KSrNbSbO6 (F-43m)

KSrNbSbO6 was built from KSrNbBiO6 (F-43m) by replacing Bi by Sb.

The geometry is from r2SCAN (VASP, 520 eV cutoff) under symmetry constraints. Values from PBEsol (Quantum ESPRESSO) and the machine-learned potential MACE-MPA-0 follow a separate relaxation.

Computing times, on virtual CPUs of a shared AMD EPYC server
Method | k-points | One run
r2SCAN (VASP) | 7×7×7 | not given
PBEsol (Quantum ESPRESSO) | 7×7×7 | 2.6 min on 4 CPUs
revTPSS (VASP) | 7×7×7 | not given
MACE-MPA-0 | n/a | under 1 s on 1 CPU
One run is the wall time to compute the 10-atom cell from scratch, at fixed geometry with those k-points, plus any analysis of its bands, orbitals and charges, which differs between methods.

A machine-learned potential finds that this structure, once disturbed, distorts and gains at least 57 meV per atom. The density of states is a broadened average over interpolated bands, and can be 20% or more from the value at the Fermi level itself.

The crystal is cubic (F-43m). Its primitive cell in fractional coordinates:
a, b, c = 5.783, 5.783, 5.783 Å; α, β, γ = 60°, 60°, 60°
O 0.7429 0.2571 0.2571
O 0.2571 0.7429 0.7429
O 0.2571 0.7429 0.2571
O 0.7429 0.2571 0.7429
O 0.2571 0.2571 0.7429
O 0.7429 0.7429 0.2571
K 0.75 0.75 0.75
Sr 0.25 0.25 0.25
Nb 0.5 0.5 0.5
Sb 0 0 0

Formation energy (eV/atom): r2SCAN gives −2.464, PBEsol gives −2.266, MACE-MPA-0 gives −2.332
Volume per atom (Å³): r2SCAN gives 13.67, PBEsol gives 13.63, MACE-MPA-0 gives 14.11
Bulk modulus (GPa): MACE-MPA-0 gives 98
Density of states at E_F (states/eV per atom): r2SCAN gives 0.15, PBEsol gives 0.16

It has no band gap in r2SCAN, and the states at the Fermi level are mainly O p and Sb s.

At 0 K, MACE-MPA-0 finds it unstable, with imaginary vibration at the zone centre (down to 124i cm⁻¹).